Computed properties of GaAl2NAs2 (Imm2)

The starting structure is that of AlAs (F-43m), with 1/3 of the As replaced by N and 1/3 of the Al replaced by Ga in one ordered arrangement.

PBE: plane-wave DFT (VASP), gave the structure
PET-OMAD-S: machine-learned potential, relaxed for itself

Computing times, on virtual CPUs of a shared server
Method | k-points | One run
PBE (VASP) | 9×9×9 | 2 min on 1 CPU
r2SCAN+D3(BJ) (VASP) | 9×9×9 | 6.5 min on 1 CPU
PET-OMAD-S | n/a | under 1 s on 1 CPU
One run is the wall time to compute the 6-atom cell from scratch, at fixed geometry with those k-points, plus any analysis of its bands, orbitals and charges, which differs between methods.

The density of states is a broadened average over interpolated bands, and can be 20% or more from the value at the Fermi level itself.

The crystal is orthorhombic (Imm2). Its primitive cell in extended XYZ format, in Å:
6
Lattice="-3.7919 0 0 0 0 -5.2192 -1.896 -5.6762 -2.6096" pbc="T T T"
N -1.896 0 -1.37
Al -3.792 -4.105 -5.029
Al -1.896 -1.571 -2.419
Ga 0 0 -0.296
As -1.896 -3.797 -6.533
As -3.792 -1.879 -3.924

Property | PBE | PET-OMAD-S
Formation energy (eV/atom) | −0.448 | −0.459
Volume per atom (Å³) | 18.72 | 18.10
Bulk modulus (GPa) | n/a | 86
Density of states at E_F (states/eV per atom) | 0.03 | n/a

It has no band gap in PBE, and the states at the Fermi level are mainly As p.

At 0 K, PET-OMAD-S finds no imaginary vibration in a supercell of 48 atoms.